Relaxed structures: In4AlP5

The amount of Zn in In4AlP5 was varied, by putting it in place of one In atom (site 2 of 4) in cells of 30 and 10 atoms. In each cell the atoms and the lattice relaxed.

Zn substituting for In (site 2 of 4) in In4AlP5 (R3m), 8.33% Zn, relaxed in PBE (VASP):
30
Lattice="-6.186 -3.5701 0.0125 0 -7.1402 0.0249 0 -2.439 16.8302" pbc="T T T"
P -2.055 -8.33 0.926
P -4.124 -4.771 0.916
P -0.006 -4.76 0.914
In -2.06 -8.35 3.486
In -4.124 -4.784 3.478
In -0.002 -4.78 3.474
P -4.124 -9.534 4.397
P -2.061 -5.967 4.391
P -0.001 -2.397 4.378
Al -4.124 -9.545 6.776
Al -2.062 -5.976 6.768
Al 0 -2.405 6.755
P -4.124 -7.159 7.448
P -2.066 -3.594 7.434
P -6.182 -10.734 7.459
In -4.125 -7.129 10.049
In -2.101 -3.621 10.034
In -6.148 -10.762 10.059
P -2.061 -8.354 10.909
P -0.002 -4.784 10.897
P -4.125 -4.783 11.038
Zn -4.123 -4.816 13.447
In -2.06 -8.383 13.489
In -0.002 -4.813 13.476
P -4.124 -9.689 14.269
P -6.076 -5.933 14.259
P -2.171 -5.933 14.259
In -4.124 -9.599 16.821
In -6.177 -6.014 16.807
In -2.07 -6.015 16.807

Zn substituting for In (site 2 of 4) in In4AlP5 (R3m), 25% Zn, relaxed in PBE (VASP):
10
Lattice="2.0349 3.5255 -0.0002 -4.0706 0.0005 0.0002 -2.0362 1.175 16.7203" pbc="T T T"
P -0.001 2.35 0.849
In 0 2.351 3.402
P -2.035 1.176 4.356
Al -2.035 1.176 6.735
P -2.036 3.526 7.427
In -2.036 3.526 10.031
P -4.072 2.351 10.993
Zn -4.071 2.351 13.388
P -2.037 1.175 14.036
In -2.037 1.174 16.566
